Relaxed structures: CrNi3

One point defect at a time was put into CrNi3: Ni-on-Cr antisite; Cr-on-Ni antisite; O interstitial. The perfect cell has 32 atoms. Its lattice was held, and the atoms relaxed.

A neutral Ni-on-Cr antisite in CrNi3 (Pm-3m), 32-atom cell, spin-polarized, relaxed in PBEsol:
{"group": "Pm-3m", "cell": {"a": 6.992}, "sites": [["Cr", "1b", 0.5, 0.5, 0.5], ["Cr", "3c", 0, 0.5, 0.5], ["Cr", "3d", 0, 0, 0.5], ["Ni", "1a", 0, 0, 0], ["Ni", "12i", 0, 0.2506, 0.2506], ["Ni", "12j", 0.2499, 0.2499, 0.5]]}

A neutral Ni-on-Cr antisite in CrNi3 (Pm-3m), 32-atom cell, spin-polarized, relaxed in r2SCAN (doubtful):
{"group": "Pm-3m", "cell": {"a": 7.057}, "sites": [["Cr", "1b", 0.5, 0.5, 0.5], ["Cr", "3c", 0, 0.5, 0.5], ["Cr", "3d", 0, 0, 0.5], ["Ni", "1a", 0, 0, 0], ["Ni", "12i", 0, 0.2486, 0.2486], ["Ni", "12j", 0.2497, 0.2497, 0.5]]}

A neutral Cr-on-Ni antisite in CrNi3 (Pm-3m), 32-atom cell, spin-polarized, relaxed in PBEsol (doubtful):
{"group": "P4/mmm", "cell": {"a": 6.992, "c": 6.992}, "sites": [["Cr", "1a", 0, 0, 0], ["Cr", "4j", 0.2466, 0.2466, 0], ["Cr", "4k", 0.2508, 0.2508, 0.5], ["Ni", "1b", 0, 0, 0.5], ["Ni", "1c", 0.5, 0.5, 0], ["Ni", "1d", 0.5, 0.5, 0.5], ["Ni", "2e", 0, 0.5, 0.5], ["Ni", "2f", 0, 0.5, 0], ["Ni", "8s", 0, 0.251, 0.2536], ["Ni", "8t", 0.2502, 0.5, 0.25]]}

A neutral Cr-on-Ni antisite in CrNi3 (Pm-3m), 32-atom cell, spin-polarized, relaxed in r2SCAN (doubtful):
{"group": "P4/mmm", "cell": {"a": 7.057, "c": 7.057}, "sites": [["Cr", "1a", 0, 0, 0], ["Cr", "4j", 0.2508, 0.2508, 0], ["Cr", "4k", 0.2503, 0.2503, 0.5], ["Ni", "1b", 0, 0, 0.5], ["Ni", "1c", 0.5, 0.5, 0], ["Ni", "1d", 0.5, 0.5, 0.5], ["Ni", "2e", 0, 0.5, 0.5], ["Ni", "2f", 0, 0.5, 0], ["Ni", "8s", 0, 0.252, 0.2529], ["Ni", "8t", 0.2502, 0.5, 0.2504]]}

A neutral O interstitial in CrNi3 (Pm-3m), 32-atom cell, spin-polarized, relaxed in PBEsol:
{"group": "Pm-3m", "cell": {"a": 6.992}, "sites": [["Cr", "8g", 0.2549, 0.2549, 0.2549], ["Ni", "6e", 0, 0, 0.2661], ["Ni", "6f", 0.2506, 0.5, 0.5], ["Ni", "12h", 0, 0.2527, 0.5], ["O", "1a", 0, 0, 0]]}

A neutral O interstitial in CrNi3 (Pm-3m), 32-atom cell, spin-polarized, relaxed in r2SCAN:
{"group": "Pm-3m", "cell": {"a": 7.057}, "sites": [["Cr", "8g", 0.2551, 0.2551, 0.2551], ["Ni", "6e", 0, 0, 0.2648], ["Ni", "6f", 0.2503, 0.5, 0.5], ["Ni", "12h", 0, 0.2524, 0.5], ["O", "1a", 0, 0, 0]]}
